Relaxed structures: Mn3Pt4Ni

A uniaxial stress strained Mn3Pt4Ni along [100]. Positive strain is tensile. Indices refer to the conventional cell of the ordered crystal (Cmmm). On the tetragonal axes of the simpler crystal in which Mn and Ni aren't told apart, [100] is of the type <001>. The atoms and the rest of the lattice relaxed, so that the only stress is the imposed one.

Mn3Pt4Ni (Cmmm), +1.2% uniaxial strain along [100], spin-polarized, relaxed in PBEsol (VASP):
{"group": "Cmmm", "cell": {"a": 7.449, "b": 7.666, "c": 3.823}, "sites": [["Mn", "2a", 0, 0, 0], ["Mn", "4j", 0, 0.2517, 0.5], ["Ni", "2b", 0, 0.5, 0], ["Pt", "4e", 0.25, 0.25, 0], ["Pt", "4h", 0.2491, 0.5, 0.5]]}

Mn3Pt4Ni (Cmmm), +2.4% uniaxial strain along [100], spin-polarized, relaxed in PBEsol (VASP):
{"group": "Cmmm", "cell": {"a": 7.538, "b": 7.638, "c": 3.81}, "sites": [["Mn", "2a", 0, 0, 0], ["Mn", "4j", 0, 0.2522, 0.5], ["Ni", "2b", 0, 0.5, 0], ["Pt", "4e", 0.25, 0.25, 0], ["Pt", "4h", 0.2495, 0.5, 0.5]]}

Mn3Pt4Ni (Cmmm), +3.6% uniaxial strain along [100], spin-polarized, relaxed in PBEsol (VASP):
{"group": "Cmmm", "cell": {"a": 7.613, "b": 7.626, "c": 3.797}, "sites": [["Mn", "2a", 0, 0, 0], ["Mn", "4h", 0.2472, 0.5, 0.5], ["Ni", "2b", 0, 0.5, 0], ["Pt", "4e", 0.25, 0.25, 0], ["Pt", "4j", 0, 0.2501, 0.5]]}

Mn3Pt4Ni (Cmmm), +3.6% uniaxial strain along [100], other dimensions held, spin-polarized, relaxed in PBEsol (VASP):
{"group": "Cmmm", "cell": {"a": 7.626, "b": 7.696, "c": 3.838}, "sites": [["Mn", "2a", 0, 0, 0], ["Mn", "4j", 0, 0.2534, 0.5], ["Ni", "2b", 0, 0.5, 0], ["Pt", "4e", 0.25, 0.25, 0], ["Pt", "4h", 0.2496, 0.5, 0.5]]}
